Relaxed structures: TiGeSiO6

A uniaxial stress strained TiGeSiO6 along [001]. Positive strain is tensile. Indices refer to the conventional cell of the ordered crystal (P2). The atoms and the rest of the lattice relaxed, so that the only stress is the imposed one.

TiGeSiO6 (P2), -1.2% uniaxial strain along [001], relaxed in r2SCAN (VASP):
{"group": "P2", "cell": {"a": 5.273, "b": 5.967, "c": 5.357, "beta": 117.75}, "sites": [["Ge", "1b", 0, 0.3412, 0.5], ["O", "2e", 0.1947, 0.1737, 0.7927], ["O", "2e", 0.2211, 0.5069, 0.4198], ["O", "2e", 0.4289, 0.8193, 0.2305], ["Si", "1d", 0.5, 0.6606, 0.5], ["Ti", "1c", 0.5, 0.9983, 0]]}

TiGeSiO6 (P2), -1.2% uniaxial strain along [001], relaxed in PBEsol (VASP):
{"group": "P2", "cell": {"a": 5.283, "b": 5.972, "c": 5.367, "beta": 117.76}, "sites": [["Ge", "1b", 0, 0.341, 0.5], ["O", "2e", 0.1961, 0.1734, 0.7926], ["O", "2e", 0.2188, 0.5066, 0.4159], ["O", "2e", 0.4299, 0.8199, 0.23], ["Si", "1d", 0.5, 0.6604, 0.5], ["Ti", "1c", 0.5, 0.9986, 0]]}

TiGeSiO6 (P2), -2.4% uniaxial strain along [001], relaxed in r2SCAN (VASP):
{"group": "P2", "cell": {"a": 5.272, "b": 6.002, "c": 5.292, "beta": 117.42}, "sites": [["Ge", "1b", 0, 0.3414, 0.5], ["O", "2e", 0.1946, 0.1742, 0.7941], ["O", "2e", 0.222, 0.5065, 0.42], ["O", "2e", 0.4277, 0.8189, 0.2292], ["Si", "1d", 0.5, 0.6594, 0.5], ["Ti", "1c", 0.5, 0, 0]]}

TiGeSiO6 (P2), -2.4% uniaxial strain along [001], relaxed in PBEsol (VASP):
{"group": "P2", "cell": {"a": 5.28, "b": 6.007, "c": 5.302, "beta": 117.39}, "sites": [["Ge", "1b", 0, 0.341, 0.5], ["O", "2e", 0.1959, 0.174, 0.794], ["O", "2e", 0.2197, 0.5062, 0.4161], ["O", "2e", 0.4287, 0.8196, 0.2288], ["Si", "1d", 0.5, 0.6592, 0.5], ["Ti", "1c", 0.5, 0.0003, 0]]}

TiGeSiO6 (P2), -3.6% uniaxial strain along [001], relaxed in r2SCAN (VASP):
{"group": "P2", "cell": {"a": 5.227, "b": 6.037, "c": 5.268, "beta": 117.08}, "sites": [["Ge", "1c", 0.5, 0.6586, 0], ["O", "2e", 0.2045, 0.8253, 0.8057], ["O", "2e", 0.2278, 0.1815, 0.4261], ["O", "2e", 0.4204, 0.4938, 0.2228], ["Si", "1d", 0.5, 0.3417, 0.5], ["Ti", "1b", 0, 0.9984, 0.5]]}

TiGeSiO6 (P2), -3.6% uniaxial strain along [001], relaxed in PBEsol (VASP):
{"group": "P2", "cell": {"a": 5.237, "b": 6.043, "c": 5.274, "beta": 117.02}, "sites": [["Ge", "1c", 0.5, 0.6591, 0], ["O", "2e", 0.2046, 0.8256, 0.8045], ["O", "2e", 0.2275, 0.1807, 0.4273], ["O", "2e", 0.4163, 0.4941, 0.2205], ["Si", "1d", 0.5, 0.3419, 0.5], ["Ti", "1b", 0, 0.998, 0.5]]}

TiGeSiO6 (P2), -3.6% uniaxial strain along [001], other dimensions held, relaxed in r2SCAN (VASP):
{"group": "P2", "cell": {"a": 5.227, "b": 5.931, "c": 5.234, "beta": 117.22}, "sites": [["Ge", "1c", 0.5, 0.66, 0], ["O", "2e", 0.2011, 0.8258, 0.8103], ["O", "2e", 0.2271, 0.1803, 0.4232], ["O", "2e", 0.417, 0.4944, 0.2211], ["Si", "1d", 0.5, 0.3411, 0.5], ["Ti", "1b", 0, 0.998, 0.5]]}

TiGeSiO6 (P2), -3.6% uniaxial strain along [001], other dimensions held, relaxed in PBEsol (VASP):
{"group": "P2", "cell": {"a": 5.237, "b": 5.936, "c": 5.246, "beta": 117.28}, "sites": [["Ge", "1c", 0.5, 0.6599, 0], ["O", "2e", 0.2012, 0.8259, 0.8089], ["O", "2e", 0.2265, 0.1798, 0.4242], ["O", "2e", 0.4124, 0.4947, 0.2185], ["Si", "1d", 0.5, 0.3414, 0.5], ["Ti", "1b", 0, 0.9978, 0.5]]}
